Relaxed structures: TaGeSi

Films of TaGeSi with (001) faces were cut to different thicknesses. Each has the bulk's composition, and bare surfaces. Indices refer to the conventional cell of the ordered crystal (C2). On the hexagonal axes of the simpler crystal in which Si and Ge aren't told apart, (001) is of the type {0001}. The in-plane lattice was held at the bulk's, and all atoms relaxed.

TaGeSi (C2), relaxed in PBEsol (GPAW):
{"group": "C2", "cell": {"a": 4.854, "b": 8.418, "c": 6.651, "beta": 90.17}, "sites": [["Ge", "2b", 0, 0.8373, 0.5], ["Ge", "4c", 0.2457, 0.9205, 0.8378], ["Si", "2b", 0, 0.1603, 0.5], ["Si", "4c", 0.2392, 0.0826, 0.1718], ["Ta", "2b", 0, 0.5012, 0.5], ["Ta", "4c", 0.2485, 0.2474, 0.8333]]}

The (001) surface of TaGeSi (C2), 6.7 Å film, relaxed in PBEsol (GPAW):
9
Lattice="4.8585 0 0 -2.4243 4.2047 0 0 0 17.4944" pbc="T T F"
Ge -1.087 3.348 6.305
Si 3.673 0.629 6.529
Ta 1.358 2.067 6.641
Ge 1.106 0.626 8.747
Ta 3.534 2.026 8.747
Si 1.243 3.506 8.747
Ta 2.48 0.123 10.854
Si 2.395 2.847 10.965
Ge -0.062 1.57 11.19

The (001) surface of TaGeSi (C2), 13.3 Å film, relaxed in PBEsol (GPAW):
18
Lattice="4.8585 0 0 -2.4243 4.2047 0 0 0 24.1459" pbc="T T F"
Ge -1.167 3.111 6.092
Si 3.59 0.631 6.543
Ta 1.25 2.128 6.632
Ge 1.22 0.612 8.667
Si 1.306 3.534 8.738
Ta -1.198 2.104 8.757
Si 2.453 2.856 10.936
Ta 2.489 0.022 10.969
Ge 0.05 1.379 10.957
Si 3.72 0.658 13.209
Ta 1.286 2.109 13.177
Ge -1.186 3.523 13.189
Ta -1.184 2.079 15.389
Si 1.309 3.53 15.408
Ge 1.161 0.715 15.479
Ta 0.063 4.186 17.514
Si 2.364 2.757 17.603
Ge -0.297 1.601 18.054

The (001) surface of TaGeSi (C2), 20.0 Å film, relaxed in PBEsol (GPAW):
27
Lattice="4.8585 0 0 -2.4243 4.2047 0 0 0 30.7975" pbc="T T F"
Ge -1.147 3.099 6.088
Si 3.607 0.618 6.54
Ta 1.275 2.111 6.63
Ge 1.204 0.591 8.658
Si 1.289 3.523 8.731
Ta 3.639 2.088 8.76
Ge 0.041 1.362 10.949
Si 2.425 2.838 10.923
Ta 2.479 0.008 10.967
Ge -1.219 3.491 13.145
Si 3.716 0.655 13.202
Ta 1.26 2.106 13.182
Ge 1.22 0.669 15.399
Ta -1.188 2.082 15.399
Si 1.301 3.517 15.399
Si 2.458 2.836 17.596
Ta 0.059 4.188 17.615
Ge 0.015 1.349 17.652
Ta 1.279 2.09 19.831
Ge -1.195 3.507 19.848
Si 3.701 0.625 19.875
Ta 3.66 2.052 22.037
Ge 1.145 0.694 22.14
Si 1.3 3.504 22.067
Ta 0.072 4.199 24.167
Si 2.372 2.76 24.257
Ge -0.287 1.608 24.709
